Computed properties of RuIrNi3Al5 (P-1)

RuIrNi3Al5 was built from Ir2Cu3Al5 (C2/m; itself made from AlCu by substitution) by replacing 50% of the Ir by Ru in an ordered pattern, then replacing Cu by Ni, then rearranging the Ru and Ir atoms into a pattern of space group P-1.

Structure relaxed by r2SCAN in our DFT code. Also run on that structure: the hybrid HSE06 (our DFT code). Relaxed separately: PBEsol (our DFT code).

Computing times, on virtual CPUs of a shared AMD EPYC server
Method | k-points | One run
r2SCAN (our DFT code) | 6×6×5 | 3.1 min on 2 CPUs
r2SCAN (GPAW) | 6×6×5 | not given
PBEsol (our DFT code) | 6×6×5 | 2.2 min on 2 CPUs
r2SCAN (our DFT code, second run) | 6×6×5 | 2 min on 2 CPUs
HSE06 (our DFT code) | 6×6×5 | 5.2 min on 12 CPUs
One run is the wall time to compute the 20-atom cell from scratch, at fixed geometry with those k-points, plus any analysis of its bands, orbitals and charges, which differs between methods.

The properties listed below are for a state with no moment on Ni. HSE06 tends to make a metal's bands too wide and its moments too large, so a GGA is often nearer to measurement. The density of states is a broadened average over interpolated bands, and can be 20% or more from the value at the Fermi level itself. The k-mesh alone can make changes of about 3% in the density of states, so its trend here is hardly resolved.

Method | Formation energy (eV/atom) | Volume per atom (Å³) | Bulk modulus (GPa) | Density of states within 0.4 eV of E_F (states/eV per atom)
r2SCAN | −0.585 | 13.49 | n/a | 0.52
HSE06 | n/a | n/a | n/a | 0.37
PBEsol | −0.558 | 13.42 | 166 | 0.55

It has no band gap in r2SCAN. It has none in HSE06 either.

At 0 K, PBEsol finds no imaginary vibration at the zone centre.

data_RuIrNi3Al5
_symmetry_space_group_name_H-M 'P-1'
_symmetry_Int_Tables_number 2
_cell_length_a 6.054
_cell_length_b 6.561
_cell_length_c 7.964
_cell_angle_alpha 107.71
_cell_angle_beta 109.1
_cell_angle_gamma 100.85
loop_
_atom_site_label
_atom_site_fract_x
_atom_site_fract_y
_atom_site_fract_z
Al1 0 0 0.5
Al2 0 0 0
Al3 0.0462 0.3494 0.8485
Al4 0.051 0.3459 0.3494
Al5 0.5168 0.2766 0.6974
Al6 0.5128 0.2723 0.1967
Ni1 0.5 0.5 0.5
Ni2 0.5 0.5 0
Ni3 0.2428 0.7461 0.4983
Ni4 0.7548 0.2509 0.0025
Ru1 0.2828 0.0469 0.3338
Ir1 0.2793 0.0522 0.8308